Computed properties of Fe2Rh4SnPb (Cmmm)

This crystal was derived from FeRh2Sn (I4/mmm) by replacing 50% of the Sn by Pb in an ordered pattern.

We optimised the atoms and lattice with plane-wave r2SCAN, keeping the symmetry. For comparison we relaxed it with the hybrid HSE06, PBEsol and the machine-learned potential PET-OMat-S.

Computing times, on virtual CPUs of a shared Intel Xeon server
Method | k-points | One run
r2SCAN | 8×8×6 | 4.3 min on 2 CPUs
PBEsol | 8×8×6 | 3 min on 2 CPUs
r2SCAN (second run) | 8×8×6 | 2.8 min on 2 CPUs
HSE06 | 7×7×5 | 2.4 min on 8 CPUs
PET-OMat-S | n/a | under 1 s on 1 CPU
PBEsol+DMFT (w2dynamics) | 8×8×6 | not given
One run is the wall time to compute the 8-atom cell from scratch, at fixed geometry with those k-points, plus any analysis of its bands, orbitals and charges, which differs between methods. DMFT's k-points and times are for primitive cells, which can have fewer atoms, and one run covers its bands and all the iterations of its loop.

HSE06 tends to make a metal's bands too wide and its moments too large, so a GGA is often nearer to measurement. The density of states is a broadened average over interpolated bands, and can be 20% or more from the value at the Fermi level itself. Bulk Fe2Rh4SnPb was computed with parallel spins. At its relaxed geometry under PBEsol, one antiparallel start ends about 20 meV per magnetic atom higher, and no other order was tried.

The crystal is orthorhombic, Cmmm (No. 65), with a = 5.874 Å, b = 7.080 Å, c = 5.884 Å. Its sites are Fe 2a (0, 0, 0), 2c (0, 1/2, 1/2); Rh 8m (1/4, 1/4, 0.255); Pb 2b (0, 1/2, 0); Sn 2d (0, 0, 1/2).

At 0 K, r2SCAN finds no imaginary vibration at the zone centre.

Property | r2SCAN | HSE06 | PBEsol | PET-OMat-S
Formation energy (eV/atom) | −0.226 | −0.482 | −0.112 | −0.107
Spin moment per atom (μB) | 1.03 | 1.07 | 0.95 | n/a
Volume per atom (Å³) | 15.29 | 15.24 | 14.94 | 15.63
Bulk modulus (GPa) | n/a | n/a | 195 | 152
Density of states within 0.4 eV of E_F (states/eV per atom) | 0.47 | 0.24 | 0.86 | n/a
Shear modulus (GPa) | n/a | n/a | 67 | 56
Debye temperature from elasticity (K) | n/a | n/a | 324 | 298

It has no band gap in r2SCAN, and the states at the Fermi level are mainly Rh d and Fe d. It has none in HSE06 either. Dynamical mean-field theory (PBEsol+DMFT in w2dynamics; U = 6.6 eV and J = 0.82 eV on Fe d; U = 4.5 eV and J = 0.67 eV on Rh d) describes the paramagnet at 600 K. Such results depend on U and J. The paramagnet is a bad metal, in which d electrons of Fe scatter too strongly to form quasiparticles, so it has no mass enhancement. It has unscreened d moments of up to 2.9 μB.